Relaxed structures: AgCuAl2Te4

In AgCuAl2Te4, every Cu atom was replaced by Li, Na or In. Each began in the structure of AgCuAl2Te4, and the atoms and the lattice relaxed within its symmetry.

AgCuAl2Te4 (I-4), relaxed in PBEsol (VASP):
{"group": "I-4", "cell": {"a": 6.129, "c": 12.084}, "sites": [["Ag", "2a", 0, 0, 0], ["Al", "2b", 0, 0, 0.5], ["Al", "2c", 0, 0.5, 0.25], ["Cu", "2d", 0, 0.5, 0.75], ["Te", "8g", 0.2378, 0.2488, 0.6304]]}

AgCuAl2Te4 (I-4), relaxed in SG4 (VASP):
{"group": "I-4", "cell": {"a": 6.12, "c": 12.046}, "sites": [["Ag", "2a", 0, 0, 0], ["Al", "2b", 0, 0, 0.5], ["Al", "2c", 0, 0.5, 0.25], ["Cu", "2d", 0, 0.5, 0.75], ["Te", "8g", 0.2376, 0.2484, 0.6306]]}

AgCuAl2Te4 (I-4), relaxed in mBEEF (VASP):
{"group": "I-4", "cell": {"a": 6.154, "c": 12.127}, "sites": [["Ag", "2a", 0, 0, 0], ["Al", "2b", 0, 0, 0.5], ["Al", "2c", 0, 0.5, 0.25], ["Cu", "2d", 0, 0.5, 0.75], ["Te", "8g", 0.238, 0.245, 0.6304]]}

AgCuAl2Te4 (I-4), relaxed in AM05 (SIESTA):
{"group": "I-4", "cell": {"a": 6.194, "c": 12.144}, "sites": [["Ag", "2a", 0, 0, 0], ["Al", "2b", 0, 0, 0.5], ["Al", "2c", 0, 0.5, 0.25], ["Cu", "2d", 0, 0.5, 0.75], ["Te", "8g", 0.2383, 0.2455, 0.6303]]}

AgLiAl2Te4 (I-4), relaxed in SG4 (VASP):
{"group": "I-4", "cell": {"a": 6.299, "c": 11.886}, "sites": [["Ag", "2a", 0, 0, 0], ["Al", "2b", 0, 0, 0.5], ["Al", "2c", 0, 0.5, 0.25], ["Li", "2d", 0, 0.5, 0.75], ["Te", "8g", 0.2349, 0.7526, 0.3733]]}

AgLiAl2Te4 (I-4), relaxed in AM05 (SIESTA):
{"group": "I-4", "cell": {"a": 6.373, "c": 11.987}, "sites": [["Ag", "2a", 0, 0, 0], ["Al", "2b", 0, 0, 0.5], ["Al", "2c", 0, 0.5, 0.25], ["Li", "2d", 0, 0.5, 0.75], ["Te", "8g", 0.2319, 0.7522, 0.3735]]}

AgNaAl2Te4 (I-4), relaxed in SG4 (VASP):
{"group": "I-4", "cell": {"a": 6.604, "c": 11.61}, "sites": [["Ag", "2a", 0, 0, 0], ["Al", "2b", 0, 0, 0.5], ["Al", "2c", 0, 0.5, 0.25], ["Na", "2d", 0, 0.5, 0.75], ["Te", "8g", 0.216, 0.7371, 0.3817]]}

AgNaAl2Te4 (I-4), relaxed in r2SCAN (GPAW):
{"group": "I-4", "cell": {"a": 6.658, "c": 11.687}, "sites": [["Ag", "2a", 0, 0, 0], ["Al", "2b", 0, 0, 0.5], ["Al", "2c", 0, 0.5, 0.25], ["Na", "2d", 0, 0.5, 0.75], ["Te", "8g", 0.2126, 0.7397, 0.3803]]}

AgNaAl2Te4 (I-4), relaxed in AM05 (SIESTA):
{"group": "I-4", "cell": {"a": 6.652, "c": 11.737}, "sites": [["Ag", "2a", 0, 0, 0], ["Al", "2b", 0, 0, 0.5], ["Al", "2c", 0, 0.5, 0.25], ["Na", "2d", 0, 0.5, 0.75], ["Te", "8g", 0.2149, 0.7386, 0.3809]]}

AgInAl2Te4 (I-4), unstable to distortion according to a learned potential, relaxed in SG4 (VASP):
{"group": "I-4", "cell": {"a": 7.357, "c": 8.417}, "sites": [["Ag", "2a", 0, 0, 0], ["Al", "2b", 0, 0, 0.5], ["Al", "2c", 0, 0.5, 0.25], ["In", "2d", 0, 0.5, 0.75], ["Te", "8g", 0.2082, 0.7246, 0.405]]}

AgInAl2Te4 (I-4), unstable to distortion according to a learned potential, relaxed in r2SCAN (GPAW) (doubtful: it relaxed to a cell whose proportions differ from the given one's by over 8%):
{"group": "I-4", "cell": {"a": 7.273, "c": 9.675}, "sites": [["Ag", "2a", 0, 0, 0], ["Al", "2b", 0, 0, 0.5], ["Al", "2c", 0, 0.5, 0.25], ["In", "2d", 0, 0.5, 0.75], ["Te", "8g", 0.1989, 0.728, 0.394]]}

AgInAl2Te4 (I-4), unstable to distortion according to a learned potential, relaxed in AM05 (SIESTA):
{"group": "I-4", "cell": {"a": 7.351, "c": 9.098}, "sites": [["Ag", "2a", 0, 0, 0], ["Al", "2b", 0, 0, 0.5], ["Al", "2c", 0, 0.5, 0.25], ["In", "2d", 0, 0.5, 0.75], ["Te", "8g", 0.2036, 0.7258, 0.3988]]}

AgNaAl2Te4 (I-4), held on the lattice of AgCuAl2Te4, relaxed in PBEsol (VASP):
{"group": "I-4", "cell": {"a": 6.129, "c": 12.085}, "sites": [["Ag", "2a", 0, 0, 0], ["Al", "2b", 0, 0, 0.5], ["Al", "2c", 0, 0.5, 0.25], ["Na", "2d", 0, 0.5, 0.75], ["Te", "8g", 0.2251, 0.7414, 0.3793]]}

AgNaAl2Te4 (I-4), held on the lattice of AgCuAl2Te4, relaxed in SG4 (VASP):
{"group": "I-4", "cell": {"a": 6.12, "c": 12.046}, "sites": [["Ag", "2a", 0, 0, 0], ["Al", "2b", 0, 0, 0.5], ["Al", "2c", 0, 0.5, 0.25], ["Na", "2d", 0, 0.5, 0.75], ["Te", "8g", 0.2246, 0.7413, 0.3793]]}

AgNaAl2Te4 (I-4), held on the lattice of AgCuAl2Te4, relaxed in r2SCAN (GPAW):
{"group": "I-4", "cell": {"a": 6.184, "c": 12.115}, "sites": [["Ag", "2a", 0, 0, 0], ["Al", "2b", 0, 0, 0.5], ["Al", "2c", 0, 0.5, 0.25], ["Na", "2d", 0, 0.5, 0.75], ["Te", "8g", 0.2218, 0.7426, 0.3787]]}

AgNaAl2Te4 (I-4), held on the lattice of AgCuAl2Te4, relaxed in AM05 (SIESTA):
{"group": "I-4", "cell": {"a": 6.194, "c": 12.143}, "sites": [["Ag", "2a", 0, 0, 0], ["Al", "2b", 0, 0, 0.5], ["Al", "2c", 0, 0.5, 0.25], ["Na", "2d", 0, 0.5, 0.75], ["Te", "8g", 0.2232, 0.7425, 0.3787]]}
